Tetragonal W2Nb2Ge3Si5 from first principles

This crystal was derived from W2Mo2Ge3Si5 (P4mm; itself made from WSi2 by substitution) by replacing Mo by Nb.

How was it computed?
Structure relaxed by r2SCAN in our DFT code. Relaxed separately: the hybrid HSE06 (our DFT code).

Computing times, on virtual CPUs of a shared AMD EPYC server
Method | k-points | One run
r2SCAN (our DFT code) | 7×7×4 | 63 s on 1 CPU
r2SCAN+rVV10 (our DFT code) | 7×7×4 | 40 s on 1 CPU
HSE06 (our DFT code) | 7×7×4 | 64 s on 6 CPUs
HSEsol (our DFT code) | 7×7×4 | 1.9 min on 6 CPUs
One run is the wall time to compute the 12-atom cell from scratch, at fixed geometry with those k-points, plus any analysis of its bands, orbitals and charges, which differs between methods.

The resistivity is only the part that phonons cause in a perfect, ordered crystal, by the Boltzmann equation with harmonic phonons and no thermal expansion. In tests, half of 74 compounds measured 1.1 to 2 times r2SCAN's value, or 1.2 to 2.1 times PBEsol's, in part from their defects. A quarter measured more, carbides often several times as much, and a few about a third less than was computed. Spin-orbit coupling is left out, and can matter with W: in tests with Ta, W, Re, Ir and Pt, leaving it out put the resistivity 4 to 36% low. The mean over directions is the inverse of the mean conductivity, and is near a polycrystal's value. HSE06 tends to make a metal's bands too wide and its moments too large, so a GGA is often nearer to measurement.

What does the calculation predict?
Method | Formation energy (eV/atom) | Volume per atom (Å³) | Resistivity from phonons at 300 K (mean over directions), in μΩ cm
r2SCAN | −0.231 | 14.59 | 17.7
HSE06 | −0.303 | 14.49 | n/a

It has no band gap in r2SCAN, and the states at the Fermi level are mainly Nb d and W d. It has none in HSE06 or HSEsol either. Local-orbital optB88-vdW in the program CP2K disagrees on the formation energy, giving −0.080 eV/atom.

What is known of its stability?
At 0 K, r2SCAN finds no imaginary vibration in a supercell of 216 atoms.

Where are the atoms?
The crystal is tetragonal (P4mm). Its primitive cell in POSCAR format:
W2Nb2Ge3Si5
1.0
4.6412 0 0
0 4.6412 0
0 0 8.1303
Si Ge Nb W
5 3 2 2
Direct
0 0.5 0.6633
0 0 0.163
0 0 0.83
0.5 0.5 0.1671
0.5 0 0.6633
0 0.5 0.3367
0.5 0.5 0.8295
0.5 0 0.3367
0 0.5 0.0005
0.5 0 0.0005
0 0 0.5065
0.5 0.5 0.5029